Relaxed structures: GdPtSi

Films of GdPtSi with (110) faces were cut to different thicknesses. Each has the bulk's composition, and bare surfaces. The in-plane lattice was held at the bulk's, and all atoms relaxed.

The (110) surface of GdPtSi (I41md), 4.3 Å film, spin-polarized, relaxed in PBEsol:
9
Lattice="5.7853 0 0 -2.8927 7.1508 0 0 0 15.8927" pbc="T T F"
Si 2.398 5.637 5.939
Gd 3.373 0.593 6.359
Pt 0.391 0.434 6.978
Si 1.446 2.429 7.946
Pt 1.446 4.738 7.946
Gd -1.446 4.757 7.946
Pt 2.501 0.434 8.914
Gd 5.305 0.593 9.533
Si 0.494 5.637 9.954

The (110) surface of GdPtSi (I41md), 5.8 Å film, spin-polarized, relaxed in PBEsol:
12
Lattice="5.7853 0 0 -2.8927 7.1508 0 0 0 17.339" pbc="T T F"
Si 2.954 5.923 6.527
Pt -0.052 1.094 6.725
Gd 0.018 7.123 6.675
Si 1.419 2.505 7.866
Gd -1.437 3.673 7.969
Pt 1.438 4.859 8.009
Pt 2.884 1.284 9.33
Gd 0.009 0.097 9.37
Si -0.028 6.08 9.473
Pt -1.499 4.669 10.614
Gd 1.464 3.547 10.664
Si 4.401 2.348 10.812

The (110) surface of GdPtSi (I41md), 7.2 Å film, spin-polarized, relaxed in PBEsol:
15
Lattice="5.7853 0 0 -2.8927 7.1508 0 0 0 18.7853" pbc="T T F"
Si 2.99 5.937 6.524
Pt 0.018 1.104 6.7
Gd 0.028 7.136 6.709
Si 1.454 2.486 7.924
Pt 1.462 4.814 7.898
Gd -1.41 3.658 7.983
Gd 0 0.033 9.393
Pt 2.893 1.285 9.393
Si 0 5.99 9.393
Gd 1.41 3.658 10.803
Si 4.331 2.486 10.862
Pt -1.462 4.814 10.887
Pt -0.018 1.104 12.085
Gd -0.028 7.136 12.076
Si 2.796 5.937 12.261
